Relaxed structures: Pb2STe

The S and Te atoms of Pb2STe were arranged in different patterns on the sites that they share. All patterns used one cell of 12 atoms with 6 of these sites, and the atoms and the lattice relaxed.

Pb2STe (C2/m), C2/m order, relaxed in PBEsol (VASP):
{"group": "C2/m", "cell": {"a": 7.515, "b": 13.227, "c": 7.545, "beta": 109.62}, "sites": [["Pb", "4i", 0.2105, 0, 0.741], ["Pb", "8j", 0.2363, 0.1686, 0.2594], ["S", "2a", 0, 0, 0], ["S", "4h", 0, 0.1785, 0.5], ["Te", "2d", 0, 0.5, 0.5], ["Te", "4g", 0, 0.3445, 0]]}

Pb2STe (C2), relaxed in PBEsol (VASP):
{"group": "C2", "cell": {"a": 7.579, "b": 13.108, "c": 7.582, "beta": 109.91}, "sites": [["Pb", "4c", 0.2352, 0.1629, 0.2359], ["Pb", "4c", 0.2364, 0.971, 0.7581], ["Pb", "4c", 0.2367, 0.8289, 0.2459], ["S", "2a", 0, 0.3245, 0], ["S", "2a", 0, 0.9943, 0], ["S", "2b", 0, 0.8158, 0.5], ["Te", "2a", 0, 0.6463, 0], ["Te", "2b", 0, 0.1568, 0.5], ["Te", "2b", 0, 0.4956, 0.5]]}
